Computed properties of Te5Se7 (P1)

This crystal was built from Te (P3221) by replacing 58.3% of the Te by Se in an ordered pattern.

The geometry is from PBEsol (GPAW, 450 eV cutoff). Values from the machine-learned potential PET-OMat-S follow a separate relaxation.

Computing times, on virtual CPUs of a shared server
Method | k-points | One run
PBEsol (GPAW) | 4×4×3 | 2.8 min on 2 CPUs
r2SCAN+D3(BJ) (VASP) | 4×4×3 | not given
PET-OMat-S | n/a | under 1 s on 1 CPU
One run is the wall time to compute the 12-atom cell from scratch, at fixed geometry with those k-points, plus any analysis of its bands, orbitals and charges, which differs between methods.

Formation energy (eV/atom): PBEsol gives 0.002, PET-OMat-S gives 0.005
Bulk modulus (GPa): PBEsol gives 33, PET-OMat-S gives 11
Shear modulus (GPa): PBEsol gives 20, PET-OMat-S gives 7

At 0 K, PBEsol finds no imaginary vibration at the zone centre.

Triclinic, P1 (No. 1), with a = 5.507 Å, b = 8.205 Å, c = 8.287 Å, α = 119.6°, β = 90.4°, γ = 90.1°
Se (0.675, 0.871, 0.004), (0.671, 0.369, 0.999), (0.318, 0.009, 0.386), (0.323, 0.500, 0.369), (0.012, 0.624, 0.615), (0.006, 0.134, 0.630), (0.988, 0.122, 0.128)
Te (0.658, 0.865, 0.508), (0.670, 0.355, 0.487), (0.330, 0.003, 0.871), (0.353, 0.505, 0.859), (0.997, 0.643, 0.142)